Cu2ZnO3 (P-3m1)

Cu2ZnO3 was modelled from Mg2ZnO3 (P-3m1; itself made from MgO by substitution) by replacing Mg by Cu.

Structure relaxed by r2SCAN in the program VASP. Relaxed separately: PBEsol (VASP) and the machine-learned potential SevenNet-l3i5.

Computing times, on virtual CPUs of a shared server
Method | k-points | One run
r2SCAN (VASP) | 14×14×5 | not given
r2SCAN (GPAW) | 14×14×5 | 3.8 min on 8 CPUs
PBEsol (VASP) | 14×14×5 | not given
SCAN (VASP) | 14×14×5 | not given
SevenNet-l3i5 | n/a | under 1 s on 1 CPU
One run is the wall time to compute the 6-atom cell from scratch, at fixed geometry with those k-points, plus any analysis of its bands, orbitals and charges, which differs between methods.

A machine-learned potential finds that this structure, once disturbed, distorts and gains at least 100 meV per atom. The density of states is a broadened average over interpolated bands, and can be 20% or more from the value at the Fermi level itself.

Trigonal, P-3m1 (No. 164), with a = 2.992 Å, c = 7.301 Å
O 2d (1/3, 2/3, 0.167), 1b (0, 0, 1/2)
Cu 2d (2/3, 1/3, 0.337)
Zn 1a (0, 0, 0)

Property | r2SCAN | PBEsol | SevenNet-l3i5
Formation energy (eV/atom) | −0.881 | −0.759 | −0.671
Volume per atom (Å³) | 9.43 | 9.35 | 9.73
Density of states at E_F (states/eV per atom) | 0.70 | 0.68 | n/a

It has no band gap in r2SCAN, and the states at the Fermi level are mainly Cu d and O p.

At 0 K, SevenNet-l3i5 finds it unstable against strain.